Relaxed structures: MgTe

Biaxial strain was applied to MgTe in the (11-20) plane. Positive strain is tensile. The atoms and the rest of the lattice relaxed, so that the only stress is the imposed one.

MgTe (P63/mmc), -3% biaxial strain in the (11-20) plane, relaxed in r2SCAN (our DFT code):
{"group": "Cmcm", "cell": {"a": 4.316, "b": 7.07, "c": 6.659}, "sites": [["Mg", "4a", 0, 0, 0], ["Te", "4c", 0, 0.3352, 0.75]]}

MgTe (P63/mmc), -3% biaxial strain in the (11-20) plane, relaxed in PBEsol (our DFT code):
{"group": "Cmcm", "cell": {"a": 4.296, "b": 7.021, "c": 6.61}, "sites": [["Mg", "4a", 0, 0, 0], ["Te", "4c", 0, 0.3364, 0.75]]}

MgTe (P63/mmc), -3% biaxial strain in the (11-20) plane, relaxed in AM05 (VASP):
{"group": "Cmcm", "cell": {"a": 4.306, "b": 7.039, "c": 6.61}, "sites": [["Mg", "4a", 0, 0, 0], ["Te", "4c", 0, 0.3364, 0.75]]}

MgTe (P63/mmc), -3% biaxial strain in the (11-20) plane, relaxed in LDA (SIESTA):
{"group": "Cmcm", "cell": {"a": 4.296, "b": 7.017, "c": 6.583}, "sites": [["Mg", "4a", 0, 0, 0], ["Te", "4c", 0, 0.3365, 0.75]]}

MgTe (P63/mmc), -1.5% biaxial strain in the (11-20) plane, relaxed in r2SCAN (our DFT code):
{"group": "Cmcm", "cell": {"a": 4.259, "b": 7.179, "c": 6.762}, "sites": [["Mg", "4a", 0, 0, 0], ["Te", "4c", 0, 0.334, 0.75]]}

MgTe (P63/mmc), -1.5% biaxial strain in the (11-20) plane, relaxed in PBEsol (our DFT code):
{"group": "Cmcm", "cell": {"a": 4.234, "b": 7.13, "c": 6.712}, "sites": [["Mg", "4a", 0, 0, 0], ["Te", "4c", 0, 0.3346, 0.75]]}

MgTe (P63/mmc), -1.5% biaxial strain in the (11-20) plane, relaxed in AM05 (VASP):
{"group": "Cmcm", "cell": {"a": 4.244, "b": 7.147, "c": 6.713}, "sites": [["Mg", "4a", 0, 0, 0], ["Te", "4c", 0, 0.3346, 0.75]]}

MgTe (P63/mmc), -1.5% biaxial strain in the (11-20) plane, relaxed in LDA (SIESTA):
{"group": "Cmcm", "cell": {"a": 4.232, "b": 7.126, "c": 6.685}, "sites": [["Mg", "4a", 0, 0, 0], ["Te", "4c", 0, 0.3347, 0.75]]}

MgTe (P63/mmc), +1.5% biaxial strain in the (11-20) plane, relaxed in r2SCAN (our DFT code):
{"group": "Cmcm", "cell": {"a": 4.164, "b": 7.398, "c": 6.968}, "sites": [["Mg", "4a", 0, 0, 0], ["Te", "4c", 0, 0.3333, 0.75]]}

MgTe (P63/mmc), +1.5% biaxial strain in the (11-20) plane, relaxed in PBEsol (our DFT code):
{"group": "Cmcm", "cell": {"a": 4.131, "b": 7.347, "c": 6.917}, "sites": [["Mg", "4a", 0, 0, 0], ["Te", "4c", 0, 0.3326, 0.75]]}

MgTe (P63/mmc), +1.5% biaxial strain in the (11-20) plane, relaxed in AM05 (VASP):
{"group": "Cmcm", "cell": {"a": 4.142, "b": 7.365, "c": 6.917}, "sites": [["Mg", "4a", 0, 0, 0], ["Te", "4c", 0, 0.3327, 0.75]]}

MgTe (P63/mmc), +1.5% biaxial strain in the (11-20) plane, relaxed in LDA (SIESTA):
{"group": "Cmcm", "cell": {"a": 4.129, "b": 7.343, "c": 6.889}, "sites": [["Mg", "4a", 0, 0, 0], ["Te", "4c", 0, 0.3325, 0.75]]}

MgTe (P63/mmc), +3% biaxial strain in the (11-20) plane, relaxed in r2SCAN (our DFT code):
{"group": "Cmcm", "cell": {"a": 4.126, "b": 7.507, "c": 7.071}, "sites": [["Mg", "4a", 0, 0, 0], ["Te", "4c", 0, 0.334, 0.75]]}

MgTe (P63/mmc), +3% biaxial strain in the (11-20) plane, relaxed in PBEsol (our DFT code):
{"group": "Cmcm", "cell": {"a": 4.091, "b": 7.455, "c": 7.019}, "sites": [["Mg", "4a", 0, 0, 0], ["Te", "4c", 0, 0.3326, 0.75]]}

MgTe (P63/mmc), +3% biaxial strain in the (11-20) plane, relaxed in AM05 (VASP):
{"group": "Cmcm", "cell": {"a": 4.102, "b": 7.474, "c": 7.019}, "sites": [["Mg", "4a", 0, 0, 0], ["Te", "4c", 0, 0.3327, 0.75]]}

MgTe (P63/mmc), +3% biaxial strain in the (11-20) plane, relaxed in LDA (SIESTA):
{"group": "Cmcm", "cell": {"a": 4.086, "b": 7.452, "c": 6.991}, "sites": [["Mg", "4a", 0, 0, 0], ["Te", "4c", 0, 0.3323, 0.75]]}

MgTe (P63/mmc), +3% biaxial strain in the (11-20) plane, other dimensions held, relaxed in r2SCAN (our DFT code):
{"group": "Cmcm", "cell": {"a": 4.208, "b": 7.507, "c": 7.071}, "sites": [["Mg", "4a", 0, 0, 0], ["Te", "4c", 0, 0.3341, 0.75]]}

MgTe (P63/mmc), +3% biaxial strain in the (11-20) plane, other dimensions held, relaxed in PBEsol (our DFT code):
{"group": "Cmcm", "cell": {"a": 4.179, "b": 7.455, "c": 7.019}, "sites": [["Mg", "4a", 0, 0, 0], ["Te", "4c", 0, 0.3332, 0.75]]}

MgTe (P63/mmc), +3% biaxial strain in the (11-20) plane, other dimensions held, relaxed in AM05 (VASP):
{"group": "Cmcm", "cell": {"a": 4.189, "b": 7.474, "c": 7.019}, "sites": [["Mg", "4a", 0, 0, 0], ["Te", "4c", 0, 0.3333, 0.75]]}

MgTe (P63/mmc), +3% biaxial strain in the (11-20) plane, other dimensions held, relaxed in LDA (SIESTA):
{"group": "Cmcm", "cell": {"a": 4.177, "b": 7.452, "c": 6.991}, "sites": [["Mg", "4a", 0, 0, 0], ["Te", "4c", 0, 0.333, 0.75]]}
